Relaxed structures: Sc2In2AlN5

One point defect at a time was put into Sc2In2AlN5: N vacancy (next to 2 In and 4 Sc); In vacancy; Al-on-In antisite. The perfect cell has 30 atoms. Its lattice was held, and the atoms relaxed.

A neutral N vacancy (next to 2 In and 4 Sc) in Sc2In2AlN5 (C2/m), 30-atom cell, spin-polarized, relaxed in r2SCAN (VASP):
{"group": "C2/m", "cell": {"a": 10.593, "b": 9.552, "c": 7.773, "beta": 119.89}, "sites": [["Al", "2c", 0, 0, 0.5], ["Al", "4h", 0, 0.3361, 0.5], ["In", "4i", 0.1906, 0, 0.2796], ["In", "8j", 0.203, 0.3337, 0.3034], ["N", "4g", 0, 0.3305, 0], ["N", "4i", 0.0949, 0.5, 0.4174], ["N", "4i", 0.1871, 0, 0.7949], ["N", "8j", 0.0883, 0.1706, 0.4145], ["N", "8j", 0.1852, 0.3324, 0.7946], ["Sc", "4i", 0.0969, 0.5, 0.8914], ["Sc", "8j", 0.0986, 0.1715, 0.8869]]}

A neutral N vacancy (next to 2 In and 4 Sc) in Sc2In2AlN5 (C2/m), 30-atom cell, spin-polarized, relaxed in PBEsol (VASP):
{"group": "C2/m", "cell": {"a": 10.549, "b": 9.517, "c": 7.739, "beta": 119.88}, "sites": [["Al", "2c", 0, 0, 0.5], ["Al", "4h", 0, 0.3369, 0.5], ["In", "4i", 0.1894, 0, 0.2778], ["In", "8j", 0.203, 0.3338, 0.3032], ["N", "4g", 0, 0.3304, 0], ["N", "4i", 0.0953, 0.5, 0.4181], ["N", "4i", 0.1875, 0, 0.7971], ["N", "8j", 0.0878, 0.1706, 0.4143], ["N", "8j", 0.1857, 0.3328, 0.797], ["Sc", "4i", 0.0974, 0.5, 0.8931], ["Sc", "8j", 0.0993, 0.1719, 0.8879]]}

A neutral In vacancy in Sc2In2AlN5 (C2/m), 30-atom cell, spin-polarized, relaxed in r2SCAN (VASP):
29
Lattice="-5.2964 -4.7761 0.0084 -5.2964 4.7761 0.0084 3.8627 0 -6.7455" pbc="T T T"
N -1.442 -1.601 -6.736
N -6.732 0 -6.66
N -1.442 1.601 -6.736
Sc -2.903 -3.199 -6.063
Sc -2.906 0 -6.086
Sc -2.903 3.199 -6.063
N -4.245 -1.594 -5.413
N -4.245 1.594 -5.413
N 1.059 0 -5.314
In -5.729 0 -4.688
In -0.46 -1.555 -4.642
In -0.46 1.555 -4.642
N -2.043 -3.148 -3.969
N -2.151 0 -4.027
N -2.043 3.148 -3.969
Al -3.295 -1.53 -3.292
Al 1.886 0 -3.323
Al -3.295 1.53 -3.292
N -4.524 -3.077 -2.806
N -4.651 0 -2.761
N -4.524 3.077 -2.806
In -6.278 -1.693 -2.012
In -6.278 1.693 -2.012
N -2.551 -1.612 -1.359
N -7.799 0 -1.414
N -2.551 1.612 -1.359
Sc -3.923 -3.22 -0.717
Sc -3.818 0 -0.738
Sc -3.923 3.22 -0.717

A neutral In vacancy in Sc2In2AlN5 (C2/m), 30-atom cell, spin-polarized, relaxed in PBEsol (VASP) (doubtful):
29
Lattice="-5.2743 -4.7584 0.0077 -5.2743 4.7584 0.0077 3.8457 0 -6.7163" pbc="T T T"
N -1.436 -1.599 -6.701
N -1.436 1.599 -6.701
N -6.706 0 -6.643
Sc -2.895 -3.191 -6.059
Sc -2.886 0 -6.051
Sc -2.895 3.191 -6.059
N -4.222 -1.59 -5.401
N -4.222 1.59 -5.401
N 1.063 0 -5.308
In -5.709 0 -4.676
In -0.464 -1.544 -4.62
In -0.464 1.544 -4.62
N -2.135 0 -4.021
N -2.049 -3.14 -3.948
N -2.049 3.14 -3.948
Al -3.276 -1.518 -3.28
Al 1.881 0 -3.322
Al -3.276 1.518 -3.28
N -4.503 -3.062 -2.797
N -4.503 3.062 -2.797
N -4.637 0 -2.745
In -6.254 -1.688 -1.998
In -6.254 1.688 -1.998
N -7.769 0 -1.396
N -2.545 -1.608 -1.324
N -2.545 1.608 -1.324
Sc -3.902 -3.201 -0.712
Sc -3.798 0 -0.735
Sc -3.902 3.201 -0.712

A neutral Al-on-In antisite in Sc2In2AlN5 (C2/m), 30-atom cell, relaxed in r2SCAN (VASP):
30
Lattice="-5.2964 -4.7761 0.0084 -5.2964 4.7761 0.0084 3.8627 0 -6.7455" pbc="T T T"
N -1.418 -1.588 -6.72
N -1.418 1.588 -6.72
Sc -2.886 -3.179 -6.02
Sc -2.899 0 -6.004
Sc -2.886 3.179 -6.02
N -4.226 -1.575 -5.357
N -4.226 1.575 -5.357
N 1.073 0 -5.331
In -0.438 -1.581 -4.667
In -5.751 0 -4.727
In -0.438 1.581 -4.667
N -2.037 -3.212 -3.994
N -2.037 3.212 -3.994
N -1.974 0 -3.815
Al 1.918 0 -3.376
Al -3.363 -1.57 -3.33
Al -3.363 1.57 -3.33
N -4.606 -3.132 -2.768
N -4.648 0 -2.755
N -4.606 3.132 -2.768
In -6.27 -1.613 -2.02
In -6.27 1.613 -2.02
Al -1.268 0 -1.915
N -2.43 -1.509 -1.42
N -7.779 0 -1.368
N -2.43 1.509 -1.42
Sc -3.881 -3.201 -0.769
Sc -3.881 3.201 -0.769
Sc -3.888 0 -0.678
N -0.101 0 -0.221

A neutral Al-on-In antisite in Sc2In2AlN5 (C2/m), 30-atom cell, relaxed in PBEsol (VASP):
30
Lattice="-5.2743 -4.7584 0.0077 -5.2743 4.7584 0.0077 3.8457 0 -6.7163" pbc="T T T"
N -1.411 -1.584 -6.693
N -1.411 1.584 -6.693
Sc -2.873 -3.171 -6.004
Sc -2.883 0 -5.986
Sc -2.873 3.171 -6.004
N -4.203 -1.574 -5.338
N 1.073 0 -5.33
N -4.203 1.574 -5.338
In -0.438 -1.574 -4.659
In -5.733 0 -4.716
In -0.438 1.574 -4.659
N -2.05 -3.196 -3.968
N -2.05 3.196 -3.968
N -1.973 0 -3.813
Al 1.901 0 -3.357
Al -3.341 -1.568 -3.327
Al -3.341 1.568 -3.327
N -4.621 -3.158 -2.739
N -4.635 0 -2.749
N -4.621 3.158 -2.739
In -6.248 -1.605 -2.008
In -6.248 1.605 -2.008
Al -1.198 0 -1.931
N -2.421 -1.503 -1.406
N -2.421 1.503 -1.406
N -7.752 0 -1.339
Sc -3.859 -3.184 -0.753
Sc -3.859 3.184 -0.753
Sc -3.856 0 -0.683
N -0.085 0 -0.192
